Tetragonal Mn4CoNi5 from first principles

This crystal was modelled from Mn4FeNi5 (P4/mmm; itself made from NiMn by substitution) by replacing Fe by Co.

How was it computed?
PBE: plane-wave DFT (VASP), gave the structure
PET-OMat-S: machine-learned potential, relaxed for itself

Computing times, on virtual CPUs of a shared server
Method | k-points | One run
PBE (VASP) | 11×11×2 | 3.9 min on 12 CPUs
PET-OMat-S | n/a | under 1 s on 1 CPU
One run is the wall time to compute the 10-atom cell from scratch, at fixed geometry with those k-points, plus any analysis of its bands, orbitals and charges, which differs between methods.

The formation energy's elemental references include antiferromagnetic fcc Mn. The spins were started parallel, and another order may lie lower.

What does the calculation predict?
Property | Method and value
Formation energy (eV/atom) | PBE gives 0.003, PET-OMat-S gives −0.012
Spin moment per atom (μB) | PBE gives 2.01
Volume per atom (Å³) | PBE gives 12.18, PET-OMat-S gives 11.94
Bulk modulus (GPa) | PET-OMat-S gives 145

It has no band gap in PBE, and the states at the Fermi level are mainly Ni d and Co d. The force field MEAM has no result, as it relaxes the crystal to another structure.

What is known of its stability?
At 0 K, PET-OMat-S finds no imaginary vibration at the zone centre.

Where are the atoms?
The crystal is tetragonal (P4/mmm). Its primitive cell in JSON:
{"lattice_angstrom": [[2.8295, 0.0, 0.0], [0.0, 2.8295, 0.0], [0.0, 0.0, 15.2095]], "species": ["Mn", "Mn", "Mn", "Mn", "Co", "Ni", "Ni", "Ni", "Ni", "Ni"], "fractional": [[0.0, 0.0, 0.6945], [0.0, 0.0, 0.898], [0.0, 0.0, 0.102], [0.0, 0.0, 0.3055], [0.0, 0.0, 0.5], [0.5, 0.5, 0.796], [0.5, 0.5, 0.0], [0.5, 0.5, 0.204], [0.5, 0.5, 0.4061], [0.5, 0.5, 0.5939]]}